Relaxed structures: Ga2SeS

In a sheet of Ga2SeS, a fraction x of the Ga atoms was replaced by Al. Every composition used one cell of 12 atoms with 6 of these sites, and the atoms and the in-plane lattice relaxed.

A sheet of Al2Ga4Se3S3, relaxed in PBE (GPAW) (doubtful):
12
Lattice="9.8222 -0.0032 0 -0.7036 3.6538 0 0 0 18.0066" pbc="T T F"
Se 9.087 3.645 6.5
S 6.227 1.199 6.717
S 2.823 2.438 6.718
Al 8.308 1.6 7.601
Ga 2.122 0.409 7.753
Ga 4.885 2.835 7.885
Ga 8.429 1.623 10.126
Ga 2.025 0.39 10.23
Al 4.876 2.834 10.416
S 9.069 3.641 11.26
Se 6.341 1.221 11.505
Se 2.723 2.419 11.487

A sheet of Al4Ga2Se3S3, relaxed in PBE (GPAW) (doubtful):
12
Lattice="9.7763 -0.0031 0 -0.7003 3.6365 0 0 0 18.056" pbc="T T F"
Se 9.056 3.63 6.5
S 6.199 1.194 6.749
S 2.788 2.423 6.723
Al 8.287 1.596 7.621
Al 2.122 0.409 7.72
Ga 4.847 2.819 7.914
Ga 8.408 1.619 10.147
Al 2.011 0.387 10.31
Al 4.831 2.816 10.446
S 9.042 3.627 11.298
Se 6.317 1.216 11.519
Se 2.697 2.405 11.549

A sheet of Al5GaSe3S3, relaxed in PBE (GPAW) (doubtful):
12
Lattice="9.7478 -0.0016 0 -0.6977 3.6231 0 0 0 18.0808" pbc="T T F"
Se 9.013 3.614 6.493
S 6.198 1.194 6.747
S 2.783 2.415 6.727
Al 2.086 0.402 7.694
Al 8.28 1.594 7.688
Ga 4.849 2.812 7.892
Al 2.008 0.387 10.285
Al 8.38 1.614 10.279
Al 4.824 2.808 10.421
S 9.014 3.614 11.33
Se 6.288 1.211 11.548
Se 2.692 2.397 11.54
